Relaxed structures: Sb2OS2

Films of Sb2OS2 with (100) faces were cut to different thicknesses. Each has the bulk's composition, and bare surfaces. Indices refer to the conventional cell of the ordered crystal (Cmc21). The in-plane lattice was held at the bulk's, and all atoms relaxed.

Sb2OS2 (Cmc21), relaxed in HSE06 (our DFT code):
{"group": "Cmc2_1", "cell": {"a": 3.822, "b": 16.405, "c": 7.084}, "sites": [["O", "4a", 0, 0.103, 0.2813], ["S", "4a", 0, 0.3127, 0.517], ["S", "4a", 0, 0.4705, 0.1108], ["Sb", "4a", 0, 0.0699, 0.9934], ["Sb", "4a", 0, 0.3471, 0.865]]}

Sb2OS2 (Cmc21), relaxed in WC (SIESTA) (doubtful: it relaxed to a cell whose proportions differ from the given one's by over 8%):
{"group": "Cmc2_1", "cell": {"a": 3.83, "b": 15.14, "c": 7.205}, "sites": [["O", "4a", 0, 0.1, 0.2828], ["S", "4a", 0, 0.3016, 0.4938], ["S", "4a", 0, 0.4565, 0.1364], ["Sb", "4a", 0, 0.0581, 0.9929], ["Sb", "4a", 0, 0.3301, 0.8617]]}

The (100) surface of Sb2OS2 (Cmc21), 3.9 Å film, relaxed in HSE06 (our DFT code):
20
Lattice="7.086 0 0 0 16.3508 0 0 0 14.9362" pbc="T T F"
O 5.456 6.192 6.352
O 1.913 10.159 6.352
Sb 3.565 6.865 6.585
Sb 0.022 9.486 6.585
S 6.942 3.262 6.667
S 3.399 13.088 6.667
Sb 2.758 2.734 7.019
Sb 6.301 13.617 7.019
S 4.433 0.603 7.072
S 0.89 15.748 7.072
Sb 6.301 5.442 7.917
S 0.89 7.572 7.864
S 4.433 8.778 7.864
Sb 2.758 10.909 7.917
S 3.399 4.913 8.269
S 6.942 11.438 8.269
Sb 0.022 1.31 8.351
Sb 3.565 15.041 8.351
O 1.913 1.984 8.584
O 5.456 14.367 8.584

The (100) surface of Sb2OS2 (Cmc21), 3.9 Å film, relaxed in PBEsol (our DFT code):
20
Lattice="7.0704 0 0 0 15.3849 0 0 0 14.9362" pbc="T T F"
O 5.471 5.874 6.336
O 1.935 9.51 6.336
Sb 3.538 6.518 6.558
Sb 0.003 8.867 6.558
S 6.88 3.04 6.651
S 3.345 12.345 6.651
S 4.504 0.626 7.012
Sb 2.71 2.575 6.969
Sb 6.245 12.81 6.969
S 0.969 14.759 7.012
S 0.969 7.067 7.924
S 4.504 8.318 7.924
Sb 6.245 5.118 7.967
Sb 2.71 10.267 7.967
S 3.345 4.653 8.285
S 6.88 10.732 8.285
Sb 0.003 1.175 8.378
Sb 3.538 14.21 8.378
O 1.935 1.818 8.6
O 5.471 13.567 8.6

The (100) surface of Sb2OS2 (Cmc21), 3.9 Å film, relaxed in r2SCAN (our DFT code):
20
Lattice="7.0978 0 0 0 16.3171 0 0 0 14.9362" pbc="T T F"
O 5.472 6.189 6.372
O 1.923 10.128 6.372
Sb 3.57 6.861 6.585
Sb 0.021 9.456 6.585
S 6.926 3.255 6.658
S 3.378 13.062 6.658
Sb 2.765 2.735 6.995
Sb 6.314 13.582 6.995
S 4.459 0.612 7.056
S 0.91 15.706 7.056
Sb 6.314 5.424 7.941
S 0.91 7.547 7.88
S 4.459 8.77 7.88
Sb 2.765 10.894 7.941
S 3.378 4.904 8.278
S 6.926 11.414 8.278
Sb 0.021 1.297 8.351
Sb 3.57 15.02 8.351
O 1.923 1.969 8.565
O 5.472 14.348 8.565

The (100) surface of Sb2OS2 (Cmc21), 3.9 Å film, relaxed in WC (SIESTA):
20
Lattice="7.2101 0 0 0 15.1329 0 0 0 14.9362" pbc="T T F"
O 5.593 5.862 6.363
O 1.988 9.271 6.363
S 7.031 3.012 6.601
Sb 3.589 6.48 6.618
Sb 7.194 8.653 6.618
S 3.426 12.121 6.601
S 4.619 0.66 6.879
Sb 2.728 2.55 6.913
Sb 6.333 12.583 6.913
S 1.014 14.473 6.879
Sb 6.333 5.017 8.023
Sb 2.728 10.116 8.023
S 1.014 6.906 8.057
S 4.619 8.227 8.057
Sb 7.194 1.087 8.318
S 3.426 4.555 8.335
S 7.031 10.578 8.335
Sb 3.589 14.046 8.318
O 1.988 1.704 8.573
O 5.593 13.429 8.573

The (100) surface of Sb2OS2 (Cmc21), 5.8 Å film, relaxed in HSE06 (our DFT code):
30
Lattice="7.086 0 0 0 16.3508 0 0 0 16.8725" pbc="T T F"
S 2.729 0.338 6.282
S 6.272 16.013 6.282
S 6.478 2.979 6.401
S 2.935 13.371 6.401
Sb 5.051 7.048 6.748
Sb 1.508 9.303 6.748
Sb 1.712 2.406 6.834
O 6.814 6.31 6.829
O 3.271 10.041 6.829
Sb 5.255 13.945 6.834
Sb 5.807 1.136 8.436
O 0.86 1.416 8.436
Sb 0.05 5.034 8.436
S 4.5 5.253 8.436
S 2.048 7.587 8.436
S 5.591 8.764 8.436
S 0.957 11.098 8.436
Sb 3.593 11.317 8.436
O 4.403 14.934 8.436
Sb 2.264 15.215 8.436
Sb 1.712 2.406 10.038
O 6.814 6.31 10.044
O 3.271 10.041 10.044
Sb 5.255 13.945 10.038
Sb 5.051 7.048 10.125
Sb 1.508 9.303 10.125
S 6.478 2.979 10.472
S 2.935 13.371 10.472
S 2.729 0.338 10.591
S 6.272 16.013 10.591

The (100) surface of Sb2OS2 (Cmc21), 5.8 Å film, relaxed in PBEsol (our DFT code):
30
Lattice="7.0704 0 0 0 15.3849 0 0 0 16.8725" pbc="T T F"
S 2.987 0.458 6.352
S 6.423 2.829 6.389
S 2.888 12.556 6.389
S 6.522 14.927 6.352
Sb 4.876 6.742 6.742
Sb 1.341 8.643 6.742
Sb 1.736 2.448 6.834
O 6.717 6.128 6.781
O 3.181 9.257 6.781
Sb 5.271 12.937 6.834
Sb 5.795 1.015 8.436
O 0.956 1.386 8.436
Sb 7.067 4.827 8.436
S 4.457 4.883 8.436
S 2.017 6.928 8.436
S 5.553 8.457 8.436
S 0.922 10.502 8.436
Sb 3.532 10.558 8.436
O 4.492 13.999 8.436
Sb 2.26 14.37 8.436
Sb 1.736 2.448 10.039
Sb 5.271 12.937 10.039
O 6.717 6.128 10.092
Sb 4.876 6.742 10.131
Sb 1.341 8.643 10.131
O 3.181 9.257 10.092
S 2.987 0.458 10.52
S 6.423 2.829 10.483
S 2.888 12.556 10.483
S 6.522 14.927 10.52

The (100) surface of Sb2OS2 (Cmc21), 5.8 Å film, relaxed in r2SCAN (our DFT code):
30
Lattice="7.0978 0 0 0 16.3171 0 0 0 16.8725" pbc="T T F"
S 2.787 0.366 6.284
S 6.336 15.951 6.284
S 6.475 2.988 6.415
S 2.926 13.329 6.415
Sb 5.026 7.042 6.733
Sb 1.477 9.275 6.733
Sb 1.738 2.424 6.828
O 6.805 6.323 6.811
O 3.256 9.994 6.811
Sb 5.287 13.894 6.828
Sb 5.828 1.163 8.436
O 0.886 1.428 8.436
Sb 0.047 5.051 8.436
S 4.493 5.236 8.436
S 2.015 7.553 8.436
S 5.564 8.764 8.436
S 0.944 11.081 8.436
Sb 3.596 11.266 8.436
O 4.435 14.889 8.436
Sb 2.279 15.154 8.436
Sb 1.738 2.424 10.044
Sb 5.287 13.894 10.044
O 6.805 6.323 10.062
Sb 5.026 7.042 10.14
Sb 1.477 9.275 10.14
O 3.256 9.994 10.062
S 6.475 2.988 10.457
S 2.926 13.329 10.457
S 2.787 0.366 10.588
S 6.336 15.951 10.588

The (100) surface of Sb2OS2 (Cmc21), 5.8 Å film, relaxed in WC (SIESTA):
30
Lattice="7.2101 0 0 0 15.1329 0 0 0 16.8725" pbc="T T F"
S 3.136 0.518 6.361
S 6.549 2.797 6.362
S 2.943 12.336 6.362
S 6.741 14.615 6.361
O 6.834 6.143 6.737
Sb 4.926 6.73 6.698
Sb 1.32 8.403 6.698
O 3.229 8.99 6.737
Sb 1.775 2.5 6.818
Sb 5.38 12.632 6.818
Sb 5.872 0.944 8.436
O 1.014 1.361 8.436
S 4.536 4.82 8.436
Sb 7.149 4.768 8.436
S 2.064 6.7 8.436
S 5.669 8.433 8.436
S 0.931 10.313 8.436
Sb 3.544 10.364 8.436
O 4.619 13.772 8.436
Sb 2.267 14.188 8.436
Sb 1.775 2.5 10.055
O 6.834 6.143 10.136
O 3.229 8.99 10.136
Sb 5.38 12.632 10.055
Sb 4.926 6.73 10.175
Sb 1.32 8.403 10.175
S 3.136 0.518 10.511
S 6.549 2.797 10.511
S 2.943 12.336 10.511
S 6.741 14.615 10.511

The (100) surface of Sb2OS2 (Cmc21), 7.7 Å film, relaxed in HSE06 (our DFT code):
40
Lattice="7.086 0 0 0 16.3508 0 0 0 18.8087" pbc="T T F"
O 5.446 5.907 5.921
O 1.903 10.443 5.921
S 6.808 2.999 6.344
S 3.265 13.352 6.344
Sb 3.666 6.584 6.432
Sb 0.123 9.766 6.432
Sb 2.695 2.42 6.758
Sb 6.238 13.931 6.758
S 4.363 0.586 6.979
S 0.82 15.765 6.979
Sb 6.258 4.999 7.477
Sb 2.715 11.352 7.477
S 3.67 4.552 8.034
S 4.442 8.147 8.037
S 0.899 8.203 8.037
S 0.127 11.798 8.034
O 1.866 1.921 8.431
O 5.409 14.43 8.431
Sb 0.007 1.167 8.51
Sb 3.55 15.184 8.51
Sb 3.55 7.008 10.298
Sb 0.007 9.342 10.298
O 5.409 6.254 10.378
O 1.866 10.097 10.378
S 0.899 0.028 10.772
S 0.127 3.623 10.775
S 3.67 12.728 10.775
S 4.442 16.323 10.772
Sb 2.715 3.177 11.332
Sb 6.258 13.174 11.332
S 0.82 7.59 11.829
S 4.363 8.761 11.829
Sb 6.238 5.755 12.05
Sb 2.695 10.595 12.05
Sb 0.123 1.591 12.377
Sb 3.666 14.76 12.377
S 3.265 5.177 12.464
S 6.808 11.174 12.464
O 1.903 2.268 12.888
O 5.446 14.083 12.888

The (100) surface of Sb2OS2 (Cmc21), 7.7 Å film, relaxed in PBEsol (our DFT code) (doubtful: this method may have relaxed the cell to another structure than the given one):
40
Lattice="7.0704 0 0 0 15.3849 0 0 0 18.8087" pbc="T T F"
O 5.463 5.914 6.39
O 1.927 9.47 6.39
S 6.962 3.041 6.514
S 3.427 12.344 6.514
S 4.473 0.673 6.665
Sb 3.567 6.559 6.657
Sb 0.032 8.826 6.657
S 0.938 14.712 6.665
Sb 2.676 2.544 6.783
Sb 6.211 12.841 6.783
Sb 6.25 5.018 7.983
Sb 2.715 10.367 7.983
S 0.95 7.094 8.127
S 4.485 8.291 8.127
Sb 7.008 1.043 8.155
Sb 3.472 14.342 8.155
S 3.368 4.59 8.298
S 6.903 10.795 8.298
O 1.954 1.648 8.38
O 5.489 13.737 8.38
O 5.489 6.045 10.428
O 1.954 9.34 10.428
S 6.903 3.103 10.511
S 3.368 12.282 10.511
S 4.485 0.598 10.681
Sb 3.472 6.65 10.654
Sb 7.008 8.735 10.654
S 0.95 14.787 10.681
Sb 2.715 2.675 10.826
Sb 6.25 12.71 10.826
Sb 6.211 5.149 12.026
Sb 2.676 10.236 12.026
S 0.938 7.019 12.144
S 4.473 8.366 12.144
Sb 0.032 1.133 12.152
Sb 3.567 14.252 12.152
S 3.427 4.651 12.295
S 6.962 10.734 12.295
O 1.927 1.778 12.419
O 5.463 13.607 12.419

The (100) surface of Sb2OS2 (Cmc21), 7.7 Å film, relaxed in r2SCAN (our DFT code) (doubtful: this method may have relaxed the cell to another structure than the given one):
40
Lattice="7.0978 0 0 0 16.3171 0 0 0 18.8087" pbc="T T F"
O 5.508 6.099 6.188
O 1.959 10.218 6.188
S 6.799 3.106 6.459
Sb 3.691 6.892 6.541
Sb 0.142 9.425 6.541
S 3.25 13.212 6.459
S 4.373 0.628 6.755
Sb 2.758 2.567 6.758
Sb 6.307 13.75 6.758
S 0.824 15.689 6.755
Sb 6.239 5.169 7.751
Sb 2.69 11.148 7.751
S 0.969 7.747 8.014
S 4.518 8.57 8.014
Sb 7.051 1.198 8.228
S 3.564 4.734 8.153
S 0.015 11.583 8.153
Sb 3.502 15.119 8.228
O 1.883 1.842 8.337
O 5.432 14.475 8.337
O 5.432 6.316 10.472
O 1.883 10.001 10.472
Sb 3.502 6.961 10.58
Sb 7.051 9.356 10.58
S 0.015 3.424 10.655
S 3.564 12.893 10.655
S 4.518 0.412 10.795
S 0.969 15.905 10.795
Sb 2.69 2.99 11.057
Sb 6.239 13.328 11.057
Sb 6.307 5.592 12.05
S 0.824 7.531 12.053
S 4.373 8.786 12.053
Sb 2.758 10.725 12.05
Sb 0.142 1.266 12.268
S 3.25 5.053 12.35
S 6.799 11.264 12.35
Sb 3.691 15.051 12.268
O 1.959 2.06 12.621
O 5.508 14.257 12.621
